Relaxed structures: Ta3SeI7

Hydrostatic pressure was applied to Ta3SeI7. The atoms and the lattice relaxed at each pressure.

Ta3SeI7 (P63mc), relaxed in PBE+D3(BJ):
{"group": "P6_3mc", "cell": {"a": 7.531, "c": 13.448}, "sites": [["I", "2b", "1/3", "2/3", 0.6437], ["I", "6c", 0.0066, 0.5033, 0.365], ["I", "6c", 0.1698, 0.3397, 0.1122], ["Se", "2a", 0, 0, 0.3907], ["Ta", "6c", 0.1305, 0.2611, 0.7502]]}

Ta3SeI7 (P63mc), at 2 GPa, relaxed in PBE+D3(BJ):
{"group": "P6_3mc", "cell": {"a": 7.443, "c": 13.03}, "sites": [["I", "2b", "1/3", "2/3", 0.6401], ["I", "6c", 0.0084, 0.5042, 0.3684], ["I", "6c", 0.1712, 0.3424, 0.1086], ["Se", "2a", 0, 0, 0.395], ["Ta", "6c", 0.1313, 0.2625, 0.7502]]}

Ta3SeI7 (P63mc), at 4 GPa, relaxed in PBE+D3(BJ):
{"group": "P6_3mc", "cell": {"a": 7.37, "c": 12.772}, "sites": [["I", "2b", "1/3", "2/3", 0.6376], ["I", "6c", 0.0099, 0.505, 0.3704], ["I", "6c", 0.1723, 0.3446, 0.1065], ["Se", "2a", 0, 0, 0.3978], ["Ta", "6c", 0.1319, 0.2637, 0.7501]]}

Ta3SeI7 (P63mc), at 8 GPa, relaxed in PBE+D3(BJ):
{"group": "P6_3mc", "cell": {"a": 7.251, "c": 12.43}, "sites": [["I", "2b", "1/3", "2/3", 0.6342], ["I", "6c", 0.0123, 0.5062, 0.3729], ["I", "6c", 0.1739, 0.3479, 0.1039], ["Se", "2a", 0, 0, 0.4015], ["Ta", "6c", 0.1328, 0.2657, 0.7501]]}
